Crystal record: Hf4Ti4C5 (R3m)

The starting structure is that of Ti8C5 (R-3m), with half of the Ti replaced by Hf in one ordered arrangement.

r2SCAN: meta-GGA DFT (our DFT code), gave the structure
PBEsol: plane-wave DFT (our DFT code), relaxed for itself
PET-MAD-S 1.6: machine-learned potential, relaxed for itself
HSE06: hybrid DFT (our DFT code), relaxed for itself

Computing times, on virtual CPUs of a shared AMD EPYC server
Method | k-points | One run
r2SCAN (our DFT code) | 6×6×6 | 1.7 min on 1 CPU
r2SCAN (GPAW) | 6×6×6 | not given
PBEsol (our DFT code) | 6×6×6 | 60 s on 1 CPU
mBEEF (VASP) | 6×6×6 | not given
r2SCAN+SOC (our DFT code) | 6×6×6 | 2.6 min on 4 CPUs
HSE06 (our DFT code) | 6×6×6 | 1.7 min on 8 CPUs
HISS (our DFT code) | 6×6×6 | 98 s on 8 CPUs
PET-MAD-S 1.6 | n/a | under 1 s on 1 CPU
PBEsol+DMFT (w2dynamics) | 6×6×6 | not given
One run is the wall time to compute the 13-atom cell from scratch, at fixed geometry with those k-points, plus any analysis of its bands, orbitals and charges, which differs between methods. DMFT's k-points and times are for primitive cells, which can have fewer atoms, and one run covers its bands and all the iterations of its loop.

The formation energy's elemental references include diamond-cubic C. HSE06 tends to make a metal's bands too wide and its moments too large, so a GGA is often nearer to measurement. The density of states is a broadened average over interpolated bands, and can be 20% or more from the value at the Fermi level itself. A review of the runs doubts the density of states, as the average over energy may be far from the value at the Fermi level itself, and can even change the other way.

Property | Method and value
Formation energy (eV/atom) | r2SCAN gives −0.876, PBEsol gives −0.789, PET-MAD-S 1.6 gives −0.867, HSE06 gives −0.851
Bulk modulus (GPa) | PBEsol gives 176, PET-MAD-S 1.6 gives 147
Density of states within 0.4 eV of E_F (states/eV per atom) | r2SCAN gives 0.44, PBEsol gives 0.47, HSE06 gives 0.33
Shear modulus (GPa) | PBEsol gives 115, PET-MAD-S 1.6 gives 120

At 0 K, PBEsol finds no imaginary vibration at the zone centre.

Trigonal, R3m (No. 160, hexagonal axes), with a = 6.349 Å, c = 15.488 Å
C 9b (0.3427, 0.1714, 0.1673), 3a (0, 0, 0.5098), 3a (0, 0, 0.9963)
Ti 9b (0.5078, 0.0156, 0.2436), 3a (0, 0, 0.7588)
Hf 9b (0.1655, 0.3310, 0.0854), 3a (0, 0, 0.2460)